Relaxed structures: LiLa2FeO6

Biaxial strain was applied to LiLa2FeO6 in the (11-20) plane. Positive strain is tensile. The atoms and the rest of the lattice relaxed, so that the only stress is the imposed one.

LiLa2FeO6 (R-3), spin-polarized, not the ground state, relaxed in r2SCAN+rVV10:
{"group": "R-3", "cell": {"a": 5.418, "c": 13.054}, "sites": [["Fe", "3b", 0, 0, 0.5], ["La", "6c", 0, 0, 0.2497], ["Li", "3a", 0, 0, 0], ["O", "18f", 0.0168, 0.4642, 0.2471]]}

LiLa2FeO6 (R-3), -1% biaxial strain in the (11-20) plane, spin-polarized, not the ground state, relaxed in HSE06:
{"group": "P-1", "cell": {"a": 5.315, "b": 5.334, "c": 5.345, "alpha": 61.86, "beta": 61.12, "gamma": 61.12}, "sites": [["Fe", "1h", 0.5, 0.5, 0.5], ["La", "2i", 0.2499, 0.25, 0.2494], ["Li", "1a", 0, 0, 0], ["O", "2i", 0.2149, 0.7406, 0.311], ["O", "2i", 0.2639, 0.6814, 0.7938], ["O", "2i", 0.3104, 0.2159, 0.7218]]}

LiLa2FeO6 (R-3), -1% biaxial strain in the (11-20) plane, spin-polarized, not the ground state, relaxed in PBEsol:
{"group": "P-1", "cell": {"a": 5.278, "b": 5.298, "c": 5.311, "alpha": 61.98, "beta": 61.16, "gamma": 61.19}, "sites": [["Fe", "1h", 0.5, 0.5, 0.5], ["La", "2i", 0.2499, 0.2497, 0.2491], ["Li", "1a", 0, 0, 0], ["O", "2i", 0.2151, 0.7452, 0.3066], ["O", "2i", 0.2615, 0.6838, 0.7956], ["O", "2i", 0.3058, 0.2161, 0.7219]]}

LiLa2FeO6 (R-3), -1% biaxial strain in the (11-20) plane, spin-polarized, not the ground state, relaxed in r2SCAN:
{"group": "P-1", "cell": {"a": 5.325, "b": 5.346, "c": 5.356, "alpha": 61.75, "beta": 60.97, "gamma": 61.0}, "sites": [["Fe", "1h", 0.5, 0.5, 0.5], ["La", "2i", 0.25, 0.2498, 0.2491], ["Li", "1a", 0, 0, 0], ["O", "2i", 0.2184, 0.744, 0.3053], ["O", "2i", 0.262, 0.6856, 0.792], ["O", "2i", 0.3045, 0.2193, 0.7221]]}

LiLa2FeO6 (R-3), -1% biaxial strain in the (11-20) plane, spin-polarized, not the ground state, relaxed in r2SCAN+rVV10:
{"group": "P-1", "cell": {"a": 5.305, "b": 5.326, "c": 5.336, "alpha": 61.67, "beta": 60.89, "gamma": 60.9}, "sites": [["Fe", "1h", 0.5, 0.5, 0.5], ["La", "2i", 0.25, 0.2498, 0.2489], ["Li", "1a", 0, 0, 0], ["O", "2i", 0.2215, 0.7465, 0.3006], ["O", "2i", 0.2611, 0.6895, 0.7898], ["O", "2i", 0.2994, 0.2228, 0.7226]]}

LiLa2FeO6 (R-3), -2% biaxial strain in the (11-20) plane, spin-polarized, not the ground state, relaxed in HSE06:
{"group": "P-1", "cell": {"a": 5.261, "b": 5.302, "c": 5.318, "alpha": 62.74, "beta": 61.27, "gamma": 61.26}, "sites": [["Fe", "1h", 0.5, 0.5, 0.5], ["La", "2i", 0.2501, 0.2508, 0.2479], ["Li", "1a", 0, 0, 0], ["O", "2i", 0.217, 0.7451, 0.3084], ["O", "2i", 0.2621, 0.6809, 0.7967], ["O", "2i", 0.3057, 0.2202, 0.7159]]}

LiLa2FeO6 (R-3), -2% biaxial strain in the (11-20) plane, spin-polarized, not the ground state, relaxed in PBEsol:
{"group": "P-1", "cell": {"a": 5.225, "b": 5.267, "c": 5.287, "alpha": 62.92, "beta": 61.33, "gamma": 61.33}, "sites": [["Fe", "1h", 0.5, 0.5, 0.5], ["La", "2i", 0.2504, 0.2506, 0.2473], ["Li", "1a", 0, 0, 0], ["O", "2i", 0.2167, 0.7497, 0.3046], ["O", "2i", 0.2603, 0.6828, 0.7989], ["O", "2i", 0.3013, 0.2202, 0.7161]]}

LiLa2FeO6 (R-3), -2% biaxial strain in the (11-20) plane, spin-polarized, not the ground state, relaxed in r2SCAN:
{"group": "P-1", "cell": {"a": 5.271, "b": 5.314, "c": 5.33, "alpha": 62.67, "beta": 61.14, "gamma": 61.13}, "sites": [["Fe", "1h", 0.5, 0.5, 0.5], ["La", "2i", 0.2504, 0.2507, 0.2474], ["Li", "1a", 0, 0, 0], ["O", "2i", 0.2202, 0.7491, 0.303], ["O", "2i", 0.261, 0.6847, 0.7953], ["O", "2i", 0.2995, 0.224, 0.716]]}

LiLa2FeO6 (R-3), -2% biaxial strain in the (11-20) plane, spin-polarized, not the ground state, relaxed in r2SCAN+rVV10:
{"group": "P-1", "cell": {"a": 5.252, "b": 5.296, "c": 5.31, "alpha": 62.59, "beta": 61.05, "gamma": 61.03}, "sites": [["Fe", "1h", 0.5, 0.5, 0.5], ["La", "2i", 0.2505, 0.2507, 0.2471], ["Li", "1a", 0, 0, 0], ["O", "2i", 0.2232, 0.7511, 0.2986], ["O", "2i", 0.2601, 0.6885, 0.7931], ["O", "2i", 0.2946, 0.2273, 0.7169]]}

LiLa2FeO6 (R-3), -3% biaxial strain in the (11-20) plane, spin-polarized, not the ground state, relaxed in HSE06:
{"group": "P-1", "cell": {"a": 5.208, "b": 5.271, "c": 5.293, "alpha": 63.66, "beta": 61.43, "gamma": 61.41}, "sites": [["Fe", "1h", 0.5, 0.5, 0.5], ["La", "2i", 0.2505, 0.2517, 0.2458], ["Li", "1a", 0, 0, 0], ["O", "2i", 0.218, 0.7479, 0.3072], ["O", "2i", 0.2609, 0.6811, 0.7992], ["O", "2i", 0.3018, 0.2238, 0.7117]]}

LiLa2FeO6 (R-3), -3% biaxial strain in the (11-20) plane, spin-polarized, not the ground state, relaxed in PBEsol:
{"group": "P-1", "cell": {"a": 5.172, "b": 5.238, "c": 5.263, "alpha": 63.88, "beta": 61.51, "gamma": 61.48}, "sites": [["Fe", "1h", 0.5, 0.5, 0.5], ["La", "2i", 0.2508, 0.2517, 0.2451], ["Li", "1a", 0, 0, 0], ["O", "2i", 0.2171, 0.7525, 0.3039], ["O", "2i", 0.2595, 0.6825, 0.8016], ["O", "2i", 0.2978, 0.2235, 0.7122]]}

LiLa2FeO6 (R-3), -3% biaxial strain in the (11-20) plane, spin-polarized, not the ground state, relaxed in r2SCAN:
{"group": "P-1", "cell": {"a": 5.218, "b": 5.284, "c": 5.304, "alpha": 63.6, "beta": 61.31, "gamma": 61.28}, "sites": [["Fe", "1h", 0.5, 0.5, 0.5], ["La", "2i", 0.2507, 0.2517, 0.2453], ["Li", "1a", 0, 0, 0], ["O", "2i", 0.2208, 0.7515, 0.3022], ["O", "2i", 0.26, 0.6848, 0.7977], ["O", "2i", 0.2958, 0.2274, 0.7123]]}

LiLa2FeO6 (R-3), -3% biaxial strain in the (11-20) plane, spin-polarized, not the ground state, relaxed in r2SCAN+rVV10:
{"group": "P-1", "cell": {"a": 5.198, "b": 5.266, "c": 5.284, "alpha": 63.54, "beta": 61.23, "gamma": 61.18}, "sites": [["Fe", "1h", 0.5, 0.5, 0.5], ["La", "2i", 0.2509, 0.2518, 0.2449], ["Li", "1a", 0, 0, 0], ["O", "2i", 0.2235, 0.7534, 0.2982], ["O", "2i", 0.2592, 0.6882, 0.7958], ["O", "2i", 0.2914, 0.2304, 0.7131]]}

LiLa2FeO6 (R-3), -3% biaxial strain in the (11-20) plane, other dimensions held, spin-polarized, not the ground state, relaxed in HSE06:
{"group": "P-1", "cell": {"a": 5.208, "b": 5.25, "c": 5.25, "alpha": 62.51, "beta": 61.23, "gamma": 61.23}, "sites": [["Fe", "1h", 0.5, 0.5, 0.5], ["La", "2i", 0.2503, 0.2472, 0.2503], ["Li", "1a", 0, 0, 0], ["O", "2i", 0.2217, 0.3001, 0.7472], ["O", "2i", 0.261, 0.7916, 0.6895], ["O", "2i", 0.2973, 0.7205, 0.2249]]}

LiLa2FeO6 (R-3), -3% biaxial strain in the (11-20) plane, other dimensions held, spin-polarized, not the ground state, relaxed in PBEsol:
{"group": "P-1", "cell": {"a": 5.172, "b": 5.213, "c": 5.213, "alpha": 62.55, "beta": 61.27, "gamma": 61.27}, "sites": [["Fe", "1h", 0.5, 0.5, 0.5], ["La", "2i", 0.2504, 0.2469, 0.2502], ["Li", "1a", 0, 0, 0], ["O", "2i", 0.2214, 0.2958, 0.7505], ["O", "2i", 0.2591, 0.7923, 0.6931], ["O", "2i", 0.2929, 0.7228, 0.2247]]}

LiLa2FeO6 (R-3), -3% biaxial strain in the (11-20) plane, other dimensions held, spin-polarized, not the ground state, relaxed in r2SCAN:
{"group": "P-1", "cell": {"a": 5.218, "b": 5.26, "c": 5.26, "alpha": 62.37, "beta": 61.09, "gamma": 61.09}, "sites": [["Fe", "1h", 0.5, 0.5, 0.5], ["La", "2i", 0.2505, 0.247, 0.2504], ["Li", "1a", 0, 0, 0], ["O", "2i", 0.2251, 0.2943, 0.75], ["O", "2i", 0.2597, 0.7889, 0.6946], ["O", "2i", 0.2911, 0.7219, 0.2286]]}

LiLa2FeO6 (R-3), -3% biaxial strain in the (11-20) plane, other dimensions held, spin-polarized, not the ground state, relaxed in r2SCAN+rVV10:
{"group": "P-1", "cell": {"a": 5.198, "b": 5.24, "c": 5.24, "alpha": 62.27, "beta": 60.99, "gamma": 60.99}, "sites": [["Fe", "1h", 0.5, 0.5, 0.5], ["La", "2i", 0.2505, 0.2469, 0.2504], ["Li", "1a", 0, 0, 0], ["O", "2i", 0.2286, 0.2893, 0.7515], ["O", "2i", 0.2588, 0.7858, 0.6992], ["O", "2i", 0.2859, 0.7229, 0.2322]]}
